Crystal record: CsAgC2 (P4/mmm)

CsAgC2 was built from CsAuC2 (P4/mmm) by replacing Au by Ag.

HSE06: hybrid DFT (our DFT code), gave the structure
G0W0@HSE06: many-body GW (VASP), at the HSE06 geometry
r2SCAN: meta-GGA DFT (our DFT code), relaxed for itself

Computing times, on virtual CPUs of a shared AMD EPYC server
Method | k-points | One run
HSE06 (our DFT code) | 6×6×5 | 25 s on 2 CPUs
HSE06 (VASP) | 3×3×3 | not given
r2SCAN (our DFT code) | 6×6×5 | 18 s on 1 CPU
r2SCAN+rVV10 (VASP) | 6×6×5 | not given
B3LYP+SOC (our DFT code) | 3×3×3 | 2 min on 1 CPU
G0W0@HSE06 (VASP) | 4×4×4 | not given
QSGW (VASP) | 2×2×2 | not given
One run is the wall time to compute the 4-atom cell from scratch, at fixed geometry with those k-points, plus any analysis of its bands, orbitals and charges, which differs between methods. Semilocal runs correct the energies, forces and stresses of HSE06 (VASP) and B3LYP+SOC (our DFT code) for a coarse k-mesh, and a single run's time leaves them out.

The G0W0@HSE06 gap is rough, as its basis and k-mesh aren't fully converged. The formation energy's elemental references include diamond-cubic C.

Tetragonal, P4/mmm (No. 123), with a = 4.843 Å, c = 5.314 Å
C 2h (1/2, 1/2, 0.116)
Cs 1a (0, 0, 0)
Ag 1d (1/2, 1/2, 1/2)

Cs has 8 C at 3.48 Å.

At 0 K, HSE06 finds no imaginary vibration at the zone centre, though the machine-learned potential PET-OMat-S finds almost no stiffness against one strain. In HSE06 it is unstable against its elements.

Property | HSE06 | G0W0@HSE06 | r2SCAN
Band gap (eV) | 3.47 | 4.58 | 2.61
Formation energy (eV/atom) | 0.330 | n/a | 0.261
Volume per atom (Å³) | 31.16 | n/a | 30.43
Harmonic-mean electron mass (m_e) | n/a | n/a | 0.484

In HSE06 the gap is nearly direct. QSGW tends to overestimate gaps. The self-consistent QSGW in the program VASP gives a band gap of 5.33 eV. HLE16 in the program VASP disagrees on the harmonic-mean electron mass, giving 0.664 m_e. LDA in the program Quantum ESPRESSO disagrees on the formation energy, giving 0.486 eV/atom.

A sample of this composition has been made, with a cell that fits P42/mmc (quoted by Terdik et al., 2012).